Relaxed structures: MgZnIn4O8

In MgZnIn4O8, every In atom was replaced by Al, Sc or Ga. Each began in the structure of MgZnIn4O8, and the atoms and the lattice relaxed within its symmetry.

MgZnGa4O8 (F-43m), held on the lattice of MgZnIn4O8, relaxed in PBEsol (VASP):
{"group": "F-43m", "cell": {"a": 8.944}, "sites": [["Ga", "16e", 0.124, 0.124, 0.624], ["Mg", "4c", 0.25, 0.25, 0.25], ["O", "16e", 0.1105, 0.1105, 0.3895], ["O", "16e", 0.1391, 0.1391, 0.8609], ["Zn", "4a", 0, 0, 0]]}
